Crystal record: HfSi3C2Ge2 (R3m)

This crystal was modelled from SnSi3C2Ge2 (R3m; itself made from SiC by substitution) by replacing Sn by Zr, then replacing Zr by Hf.

The geometry is from PBEsol (VASP, 520 eV cutoff) under symmetry constraints. Values from the machine-learned potential PET-OMat-S follow a separate relaxation.

Computing times, on virtual CPUs of a shared server
Method | k-points | One run
PBEsol (VASP) | 13×13×13 | 3.7 min on 4 CPUs
r2SCAN (VASP) | 13×13×13 | 7.5 min on 6 CPUs
PET-OMat-S | n/a | under 1 s on 1 CPU
One run is the wall time to compute the 8-atom cell from scratch, at fixed geometry with those k-points, plus any analysis of its bands, orbitals and charges, which differs between methods.

A machine-learned potential finds that this structure, once disturbed, distorts and gains at least 86 meV per atom. The density of states is a broadened average over interpolated bands, and can be 20% or more from the value at the Fermi level itself. The formation energy's elemental references include diamond-cubic C.

The crystal is trigonal (R3m). Its primitive cell in POSCAR format:
HfSi3C2Ge2
1.0
1.5317 2.653 0
-1.5317 2.653 0
0 -1.7686 14.5332
C Si Ge Hf
2 3 2 1
Direct
0.4897 0.4897 0.4692
0.7657 0.7657 0.2972
0.9396 0.9396 0.8188
0.1699 0.1699 0.5096
0.4451 0.4451 0.3354
0.9971 0.9971 0.9914
0.2268 0.2268 0.6804
0.716 0.716 0.1479

At 0 K, PET-OMat-S finds it unstable, with imaginary vibration in a supercell of 32 atoms (down to 95i cm⁻¹). In PBEsol it is unstable against its elements.

Property | PBEsol | PET-OMat-S
Formation energy (eV/atom) | 0.096 | 0.112
Volume per atom (Å³) | 14.76 | 15.16
Bulk modulus (GPa) | n/a | 117
Density of states at E_F (states/eV per atom) | 0.38 | n/a

It has no band gap in PBEsol. With 17×17×17 k-points in place of 13×13×13, PBEsol gives a density of states at E_F of 0.42 states/eV per atom.